Relaxed structures: GeSSe

The S and Se atoms of GeSSe were arranged in different patterns on the sites that they share. All patterns used one cell of 12 atoms with 8 of these sites, and the atoms and the lattice relaxed.

GeSSe (C2), relaxed in LDA (GPAW):
{"group": "C2", "cell": {"a": 7.723, "b": 9.476, "c": 5.389, "beta": 134.15}, "sites": [["Ge", "2a", 0, 0.1276, 0], ["Ge", "2b", 0, 0.3723, 0.5], ["S", "4c", 0.2437, 0.2501, 0.9935], ["Se", "4c", 0.2496, 0, 0.5218]]}

GeSSe (Cc), relaxed in LDA (GPAW):
{"group": "Cc", "cell": {"a": 7.679, "b": 7.72, "c": 6.039, "beta": 127.94}, "sites": [["Ge", "4a", 0.2462, 0.1207, 0.2501], ["S", "4a", 0.1217, 0.124, 0.5002], ["Se", "4a", 0.132, 0.3833, 0.9997]]}

GeSSe (P1), relaxed in LDA (GPAW):
12
Lattice="-2.7348 2.7388 -4.7302 2.7769 -2.6974 -4.7307 -5.5031 -5.4275 0.0534" pbc="T T T"
Ge -2.724 -1.334 -8.233
S -1.379 0.029 -7.099
S -4.028 -2.677 -7.012
Ge -2.67 -4.039 -5.872
Se -4.09 -5.484 -4.682
S -1.341 -2.721 -4.66
Se -6.861 -2.546 -4.729
Se -4.124 -0.102 -4.719
Ge -5.477 -3.994 -3.5
Se -1.47 0.025 -2.402
S -4.109 -2.669 -2.33
Ge -0.005 -1.369 -1.208

GeSSe (Pc), relaxed in LDA (GPAW):
{"group": "Pc", "cell": {"a": 6.106, "b": 7.744, "c": 6.129, "beta": 101.42}, "sites": [["Ge", "2a", 0.5055, 0.3767, 0.744], ["Ge", "2a", 0.9943, 0.1265, 0.7558], ["S", "2a", 0.6247, 0.1271, 0.6307], ["S", "2a", 0.6329, 0.3819, 0.1127], ["Se", "2a", 0.1169, 0.385, 0.6147], ["Se", "2a", 0.1257, 0.1373, 0.1421]]}
